Relaxed structures: MgCdSn2O6

In MgCdSn2O6, one Sn atom in 8 (site 1 of 2) was replaced by V, Ga or In. All runs used one cell of 40 atoms, in which the atoms and the lattice relaxed.

V substituting for Sn (site 1 of 2) in MgCdSn2O6 (R3), 1 in 8, spin-polarized, relaxed in PBEsol (VASP):
{"group": "R3", "cell": {"a": 10.73, "c": 14.386}, "sites": [["Cd", "3a", 0, 0, 0.3658], ["Cd", "9b", 0.1667, 0.338, 0.7033], ["Mg", "3a", 0, 0, 0.643], ["Mg", "9b", 0.1665, 0.8291, 0.9751], ["O", "9b", 0.0115, 0.8339, 0.577], ["O", "9b", 0.0127, 0.3367, 0.5775], ["O", "9b", 0.0323, 0.1652, 0.0887], ["O", "9b", 0.0335, 0.6813, 0.0828], ["O", "9b", 0.1447, 0.462, 0.0833], ["O", "9b", 0.1508, 0.1482, 0.2418], ["O", "9b", 0.1532, 0.0188, 0.7505], ["O", "9b", 0.1642, 0.6769, 0.5776], ["Sn", "3a", 0, 0, 0.852], ["Sn", "9b", 0.0008, 0.5006, 0.1523], ["Sn", "9b", 0.004, 0.5025, 0.8525], ["V", "3a", 0, 0, 0.1518]]}

In substituting for Sn (site 1 of 2) in MgCdSn2O6 (R3), 1 in 8, spin-polarized, relaxed in PBEsol (VASP):
{"group": "R3", "cell": {"a": 10.82, "c": 14.424}, "sites": [["Cd", "3a", 0, 0, 0.3609], ["Cd", "9b", 0.0009, 0.5002, 0.3702], ["In", "3a", 0, 0, 0.1471], ["Mg", "3a", 0, 0, 0.6426], ["Mg", "9b", 0.0015, 0.5009, 0.643], ["O", "9b", 0.0119, 0.3338, 0.577], ["O", "9b", 0.0125, 0.8349, 0.5779], ["O", "9b", 0.032, 0.6794, 0.0851], ["O", "9b", 0.0365, 0.19, 0.0818], ["O", "9b", 0.1503, 0.4707, 0.0844], ["O", "9b", 0.1535, 0.021, 0.7507], ["O", "9b", 0.1597, 0.1585, 0.2462], ["O", "9b", 0.1667, 0.6786, 0.5777], ["Sn", "3a", 0, 0, 0.8515], ["Sn", "9b", 0.0003, 0.5007, 0.8521], ["Sn", "9b", 0.0005, 0.5001, 0.1532]]}
